Relaxed structures: Mn4N

In Mn4N, one N atom in 7 was replaced by H or Br. All runs used one cell of 35 atoms, in which the atoms and the lattice relaxed.

H substituting for N in Mn4N (Pm-3m), 1 in 7, spin-polarized, relaxed in r2SCAN:
{"group": "R-3", "cell": {"a": 14.894, "c": 6.902}, "sites": [["H", "3a", 0, 0, 0], ["Mn", "3b", 0, 0, 0.5], ["Mn", "9d", 0, 0.5, 0.5], ["Mn", "18f", 0.0231, 0.9058, 0.8354], ["Mn", "18f", 0.0236, 0.4043, 0.8361], ["Mn", "18f", 0.0469, 0.8115, 0.1638], ["Mn", "18f", 0.0708, 0.2143, 0.4997], ["N", "18f", 0.0492, 0.8098, 0.6639]]}

H substituting for N in Mn4N (Pm-3m), 1 in 7, spin-polarized, relaxed in PBEsol (doubtful):
{"group": "R-3", "cell": {"a": 13.717, "c": 6.353}, "sites": [["H", "3a", 0, 0, 0], ["Mn", "3b", 0, 0, 0.5], ["Mn", "9d", 0, 0.5, 0.5], ["Mn", "18f", 0.021, 0.4036, 0.8313], ["Mn", "18f", 0.0227, 0.9082, 0.8409], ["Mn", "18f", 0.0469, 0.8114, 0.1647], ["Mn", "18f", 0.0731, 0.2167, 0.5008], ["N", "18f", 0.0443, 0.8111, 0.6751]]}
